Relaxed structures: Ca7Mg2N6

In Ca7Mg2N6, one N atom in 12 (5-fold site) was replaced by O, P or S. All runs used one cell of 30 atoms, in which the atoms and the lattice relaxed.

Ca7Mg2N6 (C2/m), relaxed in HSE06:
{"group": "C2/m", "cell": {"a": 6.101, "b": 12.524, "c": 6.389, "beta": 94.41}, "sites": [["Ca", "2a", 0, 0, 0], ["Ca", "4h", 0, 0.123, 0.5], ["Ca", "8j", 0.1504, 0.3282, 0.8264], ["Mg", "4i", 0.1219, 0.5, 0.3288], ["N", "4i", 0.2432, 0.5, 0.6595], ["N", "8j", 0.2406, 0.3548, 0.1981]]}

Ca7Mg2N6 (C2/m), relaxed in PBEsol:
{"group": "C2/m", "cell": {"a": 6.036, "b": 12.547, "c": 6.34, "beta": 94.48}, "sites": [["Ca", "2a", 0, 0, 0], ["Ca", "4h", 0, 0.1224, 0.5], ["Ca", "8j", 0.1517, 0.3274, 0.8246], ["Mg", "4i", 0.1203, 0.5, 0.3252], ["N", "4i", 0.2459, 0.5, 0.6597], ["N", "8j", 0.2409, 0.3549, 0.1954]]}

Ca7Mg2N6 (C2/m), relaxed in r2SCAN:
{"group": "C2/m", "cell": {"a": 6.077, "b": 12.55, "c": 6.39, "beta": 94.24}, "sites": [["Ca", "2a", 0, 0, 0], ["Ca", "4h", 0, 0.1229, 0.5], ["Ca", "8j", 0.1514, 0.328, 0.8259], ["Mg", "4i", 0.1213, 0.5, 0.3278], ["N", "4i", 0.2432, 0.5, 0.6585], ["N", "8j", 0.241, 0.3554, 0.1967]]}

Ca7Mg2N6 (C2/m), relaxed in HISS:
{"group": "C2/m", "cell": {"a": 6.084, "b": 12.463, "c": 6.374, "beta": 94.31}, "sites": [["Ca", "2a", 0, 0, 0], ["Ca", "4h", 0, 0.1231, 0.5], ["Ca", "8j", 0.1506, 0.3285, 0.827], ["Mg", "4i", 0.1223, 0.5, 0.3295], ["N", "4i", 0.2422, 0.5, 0.6594], ["N", "8j", 0.2409, 0.3548, 0.199]]}

O substituting for N (5-fold site) in Ca7Mg2N6 (C2/m), 1 in 12, spin-polarized, relaxed in HSE06:
30
Lattice="2.9704 -6.2698 0.0877 5.5334 -0.0405 6.3707 -6.5781 -0.151 6.3848" pbc="T T T"
N 1.354 -4.495 1.316
N 1.401 -0.064 2.169
Ca -0.229 -1.62 3.195
Ca 2.753 -4.807 3.305
N -1.915 -0.089 4.202
Mg 1.98 -0.118 4.312
Mg -1.175 -6.338 4.379
N -1.918 -4.485 5.185
Ca 3.513 -2.328 5.235
Ca -2.565 -2.197 5.229
N 1.134 -1.917 5.168
Ca 6.437 -4.148 5.309
N 4.062 -4.685 5.357
Ca 0.444 -4.208 5.386
Ca -0.395 -0.109 6.304
Ca 5.468 -0.118 6.397
O -2.188 -1.704 7.446
Ca -4.512 -2.334 7.535
Ca 1.559 -2.257 7.527
Ca -1.675 -4.204 7.555
Ca 4.509 -4.216 7.61
N 3.907 -1.891 7.621
N 0.66 -4.453 7.796
Mg -0.053 -6.321 8.54
Mg 6.063 -6.36 8.569
N 0.843 -0.131 8.563
Ca -0.795 -1.701 9.537
Ca 2.155 -4.866 9.666
N -2.415 -0.189 10.537
N 0.593 -1.972 11.518

O substituting for N (5-fold site) in Ca7Mg2N6 (C2/m), 1 in 12, spin-polarized, relaxed in PBEsol:
30
Lattice="2.9473 -6.2781 0.0732 5.4723 -0.0352 6.3151 -6.5236 -0.1355 6.3447" pbc="T T T"
N 1.346 -4.499 1.277
N 1.365 -0.055 2.147
Ca -0.238 -1.607 3.177
Ca 2.721 -4.813 3.26
N -1.884 -0.082 4.176
Mg 1.96 -0.103 4.292
Mg -1.154 -6.339 4.362
N -1.901 -4.482 5.154
Ca 6.383 -4.137 5.238
Ca 3.472 -2.319 5.188
Ca -2.537 -2.204 5.188
N 1.109 -1.895 5.152
N 4.025 -4.66 5.298
Ca 0.448 -4.191 5.317
Ca -0.402 -0.088 6.263
Ca 5.404 -0.104 6.342
O -2.187 -1.738 7.408
Ca -1.661 -4.193 7.496
Ca 4.457 -4.194 7.547
Ca -4.502 -2.326 7.484
Ca 1.528 -2.263 7.483
N 3.866 -1.88 7.537
N 0.666 -4.472 7.694
Mg -0.06 -6.329 8.443
Mg 5.988 -6.358 8.463
N 0.81 -0.12 8.494
Ca -0.797 -1.679 9.473
Ca 2.134 -4.866 9.576
N -2.39 -0.176 10.461
N 0.575 -1.956 11.443

O substituting for N (5-fold site) in Ca7Mg2N6 (C2/m), 1 in 12, spin-polarized, relaxed in r2SCAN:
30
Lattice="2.9579 -6.2735 0.0955 5.5227 -0.0425 6.3816 -6.5464 -0.1572 6.3792" pbc="T T T"
N 1.351 -4.501 1.317
N 1.397 -0.063 2.177
Ca -0.223 -1.622 3.193
Ca 2.743 -4.805 3.318
N -1.903 -0.092 4.197
Mg 1.979 -0.119 4.32
Mg -1.165 -6.352 4.387
N -1.917 -4.508 5.206
Ca 3.515 -2.329 5.239
Ca -2.541 -2.208 5.226
N 1.134 -1.917 5.177
Ca 6.426 -4.151 5.323
N 4.054 -4.692 5.372
Ca 0.447 -4.216 5.392
Ca -0.394 -0.113 6.314
Ca 5.466 -0.113 6.404
O -2.163 -1.706 7.444
Ca -4.489 -2.342 7.533
Ca 1.561 -2.263 7.532
Ca -1.669 -4.206 7.571
Ca 4.496 -4.219 7.624
N 3.908 -1.887 7.62
N 0.67 -4.47 7.794
Mg -0.044 -6.332 8.543
Mg 6.05 -6.365 8.58
N 0.852 -0.136 8.572
Ca -0.781 -1.714 9.539
Ca 2.159 -4.875 9.678
N -2.391 -0.197 10.533
N 0.607 -1.979 11.529

O substituting for N (5-fold site) in Ca7Mg2N6 (C2/m), 1 in 12, spin-polarized, relaxed in HISS:
30
Lattice="2.9606 -6.2369 0.0927 5.5231 -0.0418 6.3657 -6.5512 -0.1531 6.3671" pbc="T T T"
N 1.354 -4.469 1.324
N 1.406 -0.063 2.168
Ca -0.221 -1.614 3.184
Ca 2.745 -4.78 3.311
N -1.912 -0.09 4.192
Mg 1.975 -0.12 4.304
Mg -1.17 -6.309 4.367
N -1.915 -4.469 5.176
Ca 3.513 -2.314 5.23
Ca -2.55 -2.185 5.215
N 1.134 -1.915 5.151
Ca 6.423 -4.133 5.317
N 4.053 -4.665 5.353
Ca 0.444 -4.194 5.387
Ca -0.396 -0.116 6.295
Ca 5.463 -0.116 6.39
O -2.16 -1.686 7.425
Ca -1.669 -4.186 7.544
Ca -4.483 -2.321 7.513
Ca 1.562 -2.241 7.506
Ca 4.5 -4.203 7.597
N 3.903 -1.884 7.619
N 0.665 -4.427 7.795
Mg -0.044 -6.285 8.537
Mg 6.056 -6.328 8.568
N 0.854 -0.131 8.55
Ca -0.783 -1.701 9.515
Ca 2.156 -4.841 9.656
N -2.403 -0.192 10.516
N 0.603 -1.969 11.493

P substituting for N (5-fold site) in Ca7Mg2N6 (C2/m), 1 in 12, relaxed in HSE06:
30
Lattice="3.1798 -6.3918 -0.1022 5.7071 0.0486 6.4297 -6.7762 0.1624 6.4353" pbc="T T T"
Ca 1.78 -2.138 1.012
N 1.34 -4.553 1.15
N 4.601 -6.327 2.109
Ca 3.134 -4.61 2.928
Ca -0.313 -1.434 3.299
Mg 5.086 -6.324 4.328
Mg -0.959 -6.231 4.251
N -1.96 0.024 4.261
N -1.638 -4.294 4.809
Ca 0.74 -4.073 5.031
N 4.25 -4.512 5.148
N 1.283 -1.797 5.108
Ca 6.648 -4.124 5.215
Ca -2.644 -2.162 5.183
Ca 3.62 -2.157 5.18
Ca 2.588 -6.14 6.353
Ca 8.462 -6.274 6.504
Ca -1.291 -4.41 7.141
N 1.046 -4.55 7.539
Ca 4.674 -4.102 7.538
Ca 1.528 -2.091 7.45
N 4.03 -1.697 7.652
P -2.309 -2.061 7.975
Mg 6.304 -6.283 8.513
Mg 0.065 -6.188 8.683
N 0.92 0.105 8.665
Ca 2.399 -4.666 9.57
Ca -0.598 -1.249 9.839
N 0.666 -6.071 10.695
N 0.768 -1.719 11.566

P substituting for N (5-fold site) in Ca7Mg2N6 (C2/m), 1 in 12, relaxed in PBEsol:
30
Lattice="3.1508 -6.3951 -0.1095 5.6494 0.0542 6.3673 -6.7161 0.1698 6.3804" pbc="T T T"
Ca 1.75 -2.148 1.009
N 1.328 -4.553 1.121
N 4.54 -6.329 2.072
Ca 3.103 -4.617 2.895
Ca -0.306 -1.428 3.27
Mg -0.949 -6.229 4.236
N -1.923 0.029 4.228
Mg 5.049 -6.32 4.307
N -1.614 -4.277 4.756
Ca 0.745 -4.065 4.961
N 4.204 -4.506 5.107
Ca 6.591 -4.111 5.148
Ca -2.61 -2.159 5.122
Ca 3.591 -2.162 5.121
N 1.272 -1.801 5.07
Ca 2.557 -6.129 6.294
Ca 8.386 -6.275 6.432
Ca -1.289 -4.396 7.067
N 1.035 -4.546 7.443
Ca 1.493 -2.099 7.386
Ca 4.617 -4.087 7.476
N 3.985 -1.69 7.567
P -2.292 -2.063 7.901
Mg 3.08 0.111 8.52
Mg 0.054 -6.193 8.578
N 0.882 0.12 8.583
Ca 2.367 -4.662 9.475
Ca -0.607 -1.231 9.757
N 0.664 -6.064 10.594
N 0.761 -1.708 11.473

P substituting for N (5-fold site) in Ca7Mg2N6 (C2/m), 1 in 12, relaxed in r2SCAN:
30
Lattice="3.1678 -6.4007 -0.1024 5.6944 0.0531 6.4432 -6.7399 0.1682 6.43" pbc="T T T"
Ca 1.766 -2.145 1.017
N 1.34 -4.566 1.137
N 4.586 -6.337 2.119
Ca 3.119 -4.62 2.932
Ca -0.303 -1.441 3.301
Mg 5.08 -6.325 4.338
Mg -0.945 -6.233 4.25
N -1.938 0.031 4.25
N -1.621 -4.297 4.808
Ca 0.756 -4.074 5.04
N 1.278 -1.785 5.131
N 4.238 -4.516 5.159
Ca 6.636 -4.122 5.223
Ca -2.619 -2.158 5.178
Ca 3.613 -2.157 5.193
Ca 2.595 -6.15 6.353
Ca 8.45 -6.281 6.507
Ca -1.282 -4.41 7.139
N 1.057 -4.557 7.533
Ca 4.66 -4.103 7.548
Ca 1.517 -2.093 7.467
N 4.025 -1.693 7.659
P -2.281 -2.054 7.971
Mg 3.125 0.11 8.617
Mg 0.077 -6.192 8.675
N 0.928 0.116 8.679
Ca 2.406 -4.662 9.572
Ca -0.593 -1.235 9.857
N 0.677 -6.072 10.692
N 0.78 -1.698 11.588

P substituting for N (5-fold site) in Ca7Mg2N6 (C2/m), 1 in 12, relaxed in HISS:
30
Lattice="3.1664 -6.3625 -0.0987 5.6893 0.048 6.4281 -6.7424 0.1609 6.4225" pbc="T T T"
Ca 1.776 -2.129 1.008
N 1.34 -4.534 1.15
N 4.587 -6.304 2.113
Ca 3.112 -4.593 2.933
Ca -0.306 -1.434 3.293
Mg -0.949 -6.202 4.234
N -1.948 0.031 4.246
Mg 5.069 -6.294 4.32
N -1.634 -4.282 4.805
Ca 0.743 -4.058 5.049
N 4.236 -4.49 5.142
N 1.27 -1.78 5.11
Ca 6.628 -4.108 5.218
Ca -2.625 -2.148 5.177
Ca 3.605 -2.144 5.193
Ca 2.596 -6.122 6.341
Ca 8.441 -6.244 6.502
Ca -1.284 -4.394 7.134
N 1.049 -4.529 7.538
Ca 4.661 -4.089 7.527
Ca 1.521 -2.079 7.453
N 4.023 -1.695 7.653
P -2.286 -2.047 7.961
Mg 6.29 -6.255 8.507
Mg 0.072 -6.155 8.674
N 0.931 0.104 8.657
Ca 2.402 -4.644 9.557
Ca -0.599 -1.235 9.836
N 0.668 -6.047 10.68
N 0.771 -1.707 11.55

S substituting for N (5-fold site) in Ca7Mg2N6 (C2/m), 1 in 12, spin-polarized, relaxed in HSE06:
30
Lattice="3.2109 -6.3777 -0.1505 5.6929 0.067 6.323 -6.8575 0.2023 6.4123" pbc="T T T"
N 1.36 -4.505 1.162
Ca 1.643 -2.048 1.22
N 4.753 -6.176 1.963
Ca 3.189 -4.686 2.777
Ca -0.621 -1.776 3.524
Mg -1.036 -5.997 4.14
N -2.077 -0.054 4.28
Mg 1.886 0.035 4.263
N -1.543 -3.962 4.552
Ca 0.938 -4.099 4.941
N 4.223 -4.508 5.015
N 1.315 -1.79 5.035
Ca 3.664 -2.119 5.094
Ca 6.619 -4.155 5.165
Ca -3.088 -2.036 5.156
Ca 2.695 -6.166 6.199
Ca 5.429 -0.014 6.405
Ca -1.277 -4.266 6.905
N 1.055 -4.593 7.309
Ca 1.64 -2.108 7.381
Ca 4.665 -4.099 7.478
N 4.077 -1.704 7.551
S -2.467 -2.028 7.908
Mg 0.027 -6.052 8.505
N 0.896 0.068 8.527
Mg 3.164 0.096 8.495
Ca 2.267 -4.612 9.419
Ca -0.543 -1.331 9.695
N 0.575 -6.018 10.513
N 0.401 -1.192 11.736

S substituting for N (5-fold site) in Ca7Mg2N6 (C2/m), 1 in 12, spin-polarized, relaxed in PBEsol:
30
Lattice="3.2009 -6.3736 -0.1573 5.6529 0.0645 6.2396 -6.8346 0.2111 6.3503" pbc="T T T"
N 1.332 -4.483 1.161
Ca 1.602 -2.048 1.231
N 4.724 -6.147 1.899
Ca 3.184 -4.67 2.725
Ca -0.635 -1.78 3.499
Mg -1.039 -6.002 4.119
Mg 1.871 0.039 4.221
N -2.074 -0.074 4.259
N -1.532 -3.951 4.495
Ca 0.946 -4.101 4.837
N 4.188 -4.512 4.961
Ca 3.661 -2.121 5
N 1.324 -1.81 4.956
Ca 6.575 -4.146 5.1
Ca -3.087 -2.042 5.116
Ca 2.666 -6.14 6.128
Ca 5.413 -0.012 6.317
Ca -1.256 -4.213 6.832
N 1.063 -4.575 7.207
Ca 1.636 -2.11 7.272
Ca 4.616 -4.089 7.405
N 4.057 -1.697 7.442
S -2.504 -2.03 7.842
Mg 0.019 -6.05 8.379
N 0.867 0.056 8.419
Mg 3.131 0.094 8.383
Ca 2.234 -4.605 9.317
Ca -0.558 -1.333 9.563
N 0.569 -5.992 10.395
N 0.374 -1.213 11.601

S substituting for N (5-fold site) in Ca7Mg2N6 (C2/m), 1 in 12, spin-polarized, relaxed in r2SCAN:
30
Lattice="3.206 -6.3769 -0.1514 5.6881 0.0698 6.3308 -6.8333 0.2102 6.4036" pbc="T T T"
N 1.357 -4.508 1.151
Ca 1.621 -2.043 1.224
N 4.746 -6.169 1.966
Ca 3.183 -4.675 2.775
Ca -0.611 -1.783 3.528
Mg -1.028 -5.996 4.142
N -2.067 -0.054 4.276
Mg 1.89 0.047 4.266
N -1.524 -3.96 4.546
Ca 0.956 -4.096 4.937
N 4.219 -4.504 5.018
N 1.319 -1.778 5.048
Ca 3.67 -2.109 5.097
Ca 6.616 -4.14 5.166
Ca -3.073 -2.037 5.151
Ca 2.703 -6.165 6.195
Ca 5.425 -0.001 6.411
Ca -1.26 -4.25 6.901
N 1.07 -4.589 7.303
Ca 1.648 -2.107 7.386
Ca 4.66 -4.097 7.482
N 4.083 -1.697 7.555
S -2.458 -2.015 7.901
Mg 0.043 -6.049 8.493
N 0.909 0.069 8.534
Mg 3.167 0.096 8.5
Ca 2.276 -4.605 9.418
Ca -0.53 -1.337 9.69
N 0.585 -6.002 10.507
N 0.412 -1.18 11.738

S substituting for N (5-fold site) in Ca7Mg2N6 (C2/m), 1 in 12, spin-polarized, relaxed in HISS:
30
Lattice="3.1911 -6.351 -0.1435 5.6705 0.066 6.3322 -6.8102 0.197 6.4033" pbc="T T T"
N 1.363 -4.494 1.151
Ca 1.632 -2.042 1.214
N 4.727 -6.156 1.981
Ca 3.163 -4.668 2.793
Ca -0.605 -1.77 3.519
Mg -1.021 -5.975 4.136
N -2.057 -0.041 4.266
Mg 1.884 0.037 4.268
N -1.536 -3.957 4.56
N 4.21 -4.484 5.02
Ca 0.934 -4.081 4.963
N 1.302 -1.772 5.05
Ca 3.647 -2.105 5.121
Ca -3.059 -2.033 5.148
Ca 6.599 -4.137 5.167
Ca 2.691 -6.153 6.199
Ca 5.411 -0.005 6.415
Ca -1.27 -4.268 6.905
N 1.056 -4.581 7.316
Ca 1.628 -2.103 7.399
Ca 4.65 -4.087 7.471
N 4.066 -1.701 7.563
S -2.434 -2.024 7.896
Mg 0.036 -6.029 8.512
N 0.903 0.068 8.534
Mg 3.159 0.092 8.499
Ca 2.279 -4.601 9.415
Ca -0.54 -1.325 9.708
N 0.588 -6.008 10.511
N 0.416 -1.18 11.74
